Monoclinic Ca4Au2O from first principles

This crystal was built from Ba4Au2O (P21/m) by replacing Ba by Ca.

How was it computed?
r2SCAN: meta-GGA DFT (VASP), gave the structure
PBEsol: plane-wave DFT (VASP), relaxed for itself
MACE-MPA-0: machine-learned potential, relaxed for itself

Computing times, on virtual CPUs of a shared Intel Xeon server
Method | k-points | One run
r2SCAN (VASP) | 4×4×4 | not given
r2SCAN (GPAW) | 4×4×4 | 22 min on 8 CPUs
PBEsol (VASP) | 4×4×4 | not given
MS-B86bl (VASP) | 4×4×4 | not given
MACE-MPA-0 | n/a | under 1 s on 1 CPU
One run is the wall time to compute the 14-atom cell from scratch, at fixed geometry with those k-points, plus any analysis of its bands, orbitals and charges, which differs between methods.

The density of states is a broadened average over interpolated bands, and can be 20% or more from the value at the Fermi level itself.

Where are the atoms?
The crystal is monoclinic (P21/m). Its primitive cell in POSCAR format:
Ca4Au2O
1.0
6.7168 0 -0.0821
0 6.9653 0
-2.385 0 7.8864
O Ca Au
2 8 4
Direct
0.2641 0.25 0.1972
0.7359 0.75 0.8028
0.065 0.25 0.3666
0.935 0.75 0.6334
0.0999 0.25 0.9234
0.9001 0.75 0.0766
0.4867 0.0117 0.2596
0.5133 0.9883 0.7404
0.5133 0.5117 0.7404
0.4867 0.4883 0.2596
0.7051 0.25 0.0412
0.2949 0.75 0.9588
0.7598 0.25 0.5724
0.2402 0.75 0.4276

What does the calculation predict?
Formation energy (eV/atom): r2SCAN gives −1.331, PBEsol gives −1.235, MACE-MPA-0 gives −1.299
Volume per atom (Å³): r2SCAN gives 26.26, PBEsol gives 25.37, MACE-MPA-0 gives 26.74
Bulk modulus (GPa): MACE-MPA-0 gives 34
Density of states within 0.4 eV of E_F (states/eV per atom): r2SCAN gives 0.42, PBEsol gives 0.44

It has no band gap in r2SCAN, and the states at the Fermi level are mainly Au p and Ca d.

What is known of its stability?
At 0 K, MACE-MPA-0 finds it unstable, with imaginary vibration at the zone centre (down to 30i cm⁻¹).